Magnetic moments of EuCuAl4 (Cmcm)

The starting structure is that of TbNiAl4 (Cmcm), with Tb replaced by Eu, and Ni replaced by Cu.

Method
VASP relaxed the atoms and the lattice in PBE+U, with PBE PAW potentials (Al, Cu, Eu), a 520 eV cutoff, Gaussian smearing of 0.1 eV, U = 6 eV on Eu f and 4×4×3 k-points along the computed cell's own vectors. The spins are collinear and spin–orbit coupling is left out, so no moment has an orbital part. An atom's moment is the part within a sphere round it, so the atoms' moments needn't add up to the cell's. In a test, a search of spin orders like the one below ended with antiparallel spins for three in four known antiferromagnets, and with parallel ones for seven in eight ferromagnets.

Computing times, on virtual CPUs of a shared Intel Xeon server
Method | k-points | Work | Runs | Total CPU time
PBE+U (VASP) | 4×4×3 | 1 cell of 24 atoms, relaxed | 9 | 46 h
A total includes any relaxation, mostly from another method's geometry, and further runs for band edges, spin states, other properties or references, whose cells and meshes can differ.

The PBE+U formation energy is against the pure elements, each relaxed by the same method, and has no fitted corrections. In a test on known compounds, such values lay typically 0.05 eV per atom from measured enthalpies, and over 0.18 in one case of ten. It doesn't show whether the crystal is stable against other compounds.

Structure
The crystal is orthorhombic (Cmcm). Its 24-atom cell in fractional coordinates:
a, b, c = 6.795, 8.184, 8.382 Å; α, β, γ = 75.16°, 90°, 90°
Al 0.5553 0.6292 0.3427
Al 0.4447 0.3708 0.1573
Al 0.0553 0.3708 0.1573
Al 0.9447 0.6292 0.3427
Al 0 0 0.25
Al 0.5 0 0.25
Al 0.75 0.8516 0.0371
Al 0.25 0.1484 0.4629
Al 0.5553 0.6292 0.8427
Al 0.4447 0.3708 0.6573
Al 0.0553 0.3708 0.6573
Al 0.9447 0.6292 0.8427
Al 0 0 0.75
Al 0.5 0 0.75
Al 0.75 0.8516 0.5371
Al 0.25 0.1484 0.9629
Cu 0.25 0.4537 0.3866
Cu 0.75 0.5463 0.1134
Cu 0.25 0.4537 0.8866
Cu 0.75 0.5463 0.6134
Eu 0.25 0.7654 0.0586
Eu 0.75 0.2346 0.4414
Eu 0.25 0.7654 0.5586
Eu 0.75 0.2346 0.9414

Spin moments in μB, in the same order of atoms:
PBE+U: 0.00 0.00 0.00 0.00 0.00 0.00 0.00 0.00 0.00 0.00 0.00 0.00 0.00 0.00 0.00 0.00 0.00 0.00 0.00 0.00 6.69 6.69 −6.69 −6.69

Results
Property | Method and value
Net spin moment of the 24-atom cell | PBE+U gives 0.00 μB
Formation energy | PBE+U gives −0.271 eV/atom
Volume | PBE+U gives 18.77 Å³ per atom

In PBE+U the state given has antiparallel spins that cancel, and no gap or one of under 0.1 eV. Its spins started with sizes of 7 μB on Eu. The cell was doubled to hold this order. The crystal was first relaxed from a start with parallel spins, and two other patterns of signs were then tried at that geometry. The lower lay 2 meV per atom of Eu below the first state, so it was relaxed in its turn and is the one given. The first had parallel spins, with a net moment of 28.23 μB for this cell. So small a difference leaves the true order open. The relaxation kept the symmetry of the atoms and their starting spins. Any distortions of under 0.02 Å were then averaged out.